Crystal record: WMo3S6Se2 (P-6m2)

The starting structure is that of MoS2 (P6_3/mmc), with 1/4 of the Mo replaced by W and 1/4 of the S replaced by Se in one ordered arrangement.

How was it computed?
GPAW relaxed the cell in PBE+D3(BJ), with GPAW's PBE PAW data sets, plane waves to 500 eV, Gaussian smearing of 0.02 eV, D3(BJ) dispersion. That geometry also served for the hybrid HSE06@PBE (GPAW). A copy was also relaxed with the machine-learned potential PET-OMat-S+D3(BJ).

Computing times, on virtual CPUs of a shared server
Method | k-points | One run
PBE+D3(BJ) (GPAW) | 9×9×1 | 2.5 min on 2 CPUs
HSE06@PBE (GPAW) | 5×5×1 | 2.3 min on 4 CPUs
PET-OMat-S+D3(BJ) | n/a | under 1 s on 1 CPU
One run is the wall time to compute the 12-atom cell from scratch, at fixed geometry with those k-points, plus any analysis of its bands, orbitals and charges, which differs between methods.

Spin-orbit coupling is left out of the properties listed below, though the crystal holds W. The formation energy's elemental references include the S8 molecule. A review of the runs doubts the band gap from HSE06@PBE (GPAW), as the k-points may have missed a band edge, or a crossing of bands.

Where are the atoms?
data_WMo3S6Se2
_symmetry_space_group_name_H-M 'P-6m2'
_symmetry_Int_Tables_number 187
_cell_length_a 3.18
_cell_length_b 3.18
_cell_length_c 24.468
_cell_angle_alpha 90
_cell_angle_beta 90
_cell_angle_gamma 120
loop_
_atom_site_label
_atom_site_fract_x
_atom_site_fract_y
_atom_site_fract_z
S1 0.3333 0.6667 0.1907
S2 0.3333 0.6667 0.3178
S3 0.6667 0.3333 0.4364
Se1 0.6667 0.3333 0.0704
Mo1 0.6667 0.3333 0.2543
Mo2 0.3333 0.6667 0.5
W1 0.3333 0.6667 0

What does the calculation predict?
Method | Band gap (eV) | Formation energy (eV/atom) | Volume per atom (Å³) | Bulk modulus (GPa)
PBE+D3(BJ) | 0.74 | −0.896 | 17.86 | n/a
HSE06@PBE | 1.24 | n/a | n/a | n/a
PET-OMat-S+D3(BJ) | n/a | −0.891 | 18.06 | 60

In PBE+D3(BJ) the gap is indirect; the valence edge is mainly Mo d and W d; the conduction edge is mainly Mo d.

What is known of its stability?
At 0 K, PET-OMat-S+D3(BJ) finds no imaginary vibration in a supercell of 48 atoms.